Relaxed structures: Ca3Ag3P2As

One point defect at a time was put into Ca3Ag3P2As: P vacancy (next to 6 Ag and 3 Ca); Ag interstitial. The perfect cell has 27 atoms. Its lattice was held, and the atoms relaxed.

Ca3Ag3P2As (P3), relaxed in PBEsol (VASP):
{"group": "P3", "cell": {"a": 6.989, "c": 4.178}, "sites": [["Ag", "3d", 0.2515, 0.008, 0.9999], ["As", "1b", "1/3", "2/3", 0.0001], ["Ca", "3d", 0.4129, 0.4095, 0.5001], ["P", "1a", 0, 0, 0.5], ["P", "1c", "2/3", "1/3", 0.0001]]}

A neutral P vacancy (next to 6 Ag and 3 Ca) in Ca3Ag3P2As (P3), 27-atom cell, relaxed in PBEsol (VASP):
{"group": "R3", "cell": {"a": 12.106, "c": 12.533}, "sites": [["Ag", "9b", 0.1578, 0.0756, 0.9994], ["Ag", "9b", 0.1595, 0.0763, 0.3363], ["Ag", "9b", 0.1688, 0.0805, 0.6652], ["As", "9b", 0.0001, 0.6645, 0.6666], ["Ca", "9b", 0.0589, 0.5277, 0.1678], ["Ca", "9b", 0.0593, 0.5278, 0.4984], ["Ca", "9b", 0.0698, 0.5329, 0.8336], ["P", "3a", 0, 0, 0.5047], ["P", "3a", 0, 0, 0.8274], ["P", "9b", 0, 0.3354, 0.6666]]}

A neutral Ag interstitial in Ca3Ag3P2As (P3), 27-atom cell, relaxed in PBEsol (VASP):
28
Lattice="6.053 4.1776 -3.4947 -6.053 4.1776 -3.4947 0 4.1776 6.9894" pbc="T T T"
Ag -0.216 7.059 -4.96
P -1.958 8.374 -3.554
As 1.798 8.359 -3.56
Ca -0.112 10.555 -2.834
Ca -0.062 6.045 -2.517
Ca -3.463 6.374 -2.129
Ca 3.421 6.354 -2.088
Ag -1.726 4.145 -0.896
Ag -1.532 8.368 -0.919
Ag 1.624 4.19 -0.806
Ag 1.436 8.352 -0.836
P -0.049 2.341 -0.414
P -0.074 10.368 -0.177
P 3.949 8.35 -0.06
P -0.075 6.285 0.188
Ca -2.612 6.267 1.429
Ca 2.483 6.286 1.401
Ca -2.749 10.351 1.397
Ca 2.5 10.382 1.364
Ag 0.028 1.132 1.57
Ag -0.123 4.093 1.662
Ag -0.144 8.425 1.764
Ag 4.561 8.397 2.644
Ag -4.66 8.349 2.699
As 1.931 4.153 3.428
P -2.156 8.358 3.471
As 1.997 8.371 3.467
Ca -0.119 6.267 3.879
